Relaxed structures: HfNbSiGeO8

The amount of N in HfNbSiGeO8 was varied, by putting it in place of one O atom (next to 1 Si) in cells of 36 and 12 atoms. In each cell the atoms and the lattice relaxed.

N substituting for O (next to 1 Si) in HfNbSiGeO8 (I-4m2), 4.17% N, relaxed in LDA (VASP):
36
Lattice="0 6.5196 0.0239 6.5426 0 0 3.2713 -3.2927 -9.1003" pbc="T T T"
Si 6.543 -0.017 -9.056
Nb 3.271 3.226 -9.069
O 5.286 3.253 -8.761
O 7.799 3.253 -8.761
O 5.358 -0.001 -7.915
O 7.727 -0.001 -7.915
Hf 3.271 -0.034 -7.569
Ge 6.543 3.245 -7.574
O 3.271 -2.115 -7.221
O 3.271 2.044 -7.199
O 6.543 -2.024 -6.399
O 6.543 1.992 -6.38
Nb 6.543 -0.018 -6.052
Si 3.271 3.223 -6.047
O 4.509 -0.05 -5.741
O 8.576 -0.05 -5.741
O 2.039 3.234 -5.006
O 4.503 3.234 -5.006
Hf 6.543 3.246 -4.568
Ge 3.271 -0.091 -4.528
O 6.543 -1.19 -4.172
O 6.543 1.165 -4.164
O 3.271 1.202 -3.37
O 3.271 5.214 -3.265
Si 6.543 -0.014 -3.033
Nb 3.271 3.186 -2.824
O 1.226 3.258 -2.752
O 5.316 3.258 -2.752
O 1.183 -0.012 -1.91
O 5.36 -0.012 -1.91
Hf 3.271 0.042 -1.518
Ge 6.543 3.26 -1.522
N 3.271 2.106 -1.148
O 3.271 4.519 -1.013
O 6.543 2.024 -0.305
O 6.543 4.497 -0.298

N substituting for O (next to 1 Si) in HfNbSiGeO8 (I-4m2), 12.5% N, relaxed in LDA (VASP):
12
Lattice="-3.264 3.2872 3.0655 3.264 -3.2228 2.9954 3.264 3.2228 -2.9954" pbc="T T T"
Nb 3.264 3.162 -2.882
N 3.264 2.1 -1.197
Si 3.264 3.239 0.047
O 2.017 0.042 0.303
O 4.511 0.042 0.303
O 2.068 3.249 1.163
Ge 3.264 -0.034 1.502
Hf 0 3.314 1.525
O 0 1.268 1.981
O 3.264 -1.261 2.725
O 3.264 1.257 2.668
O 1.196 0.026 4.158
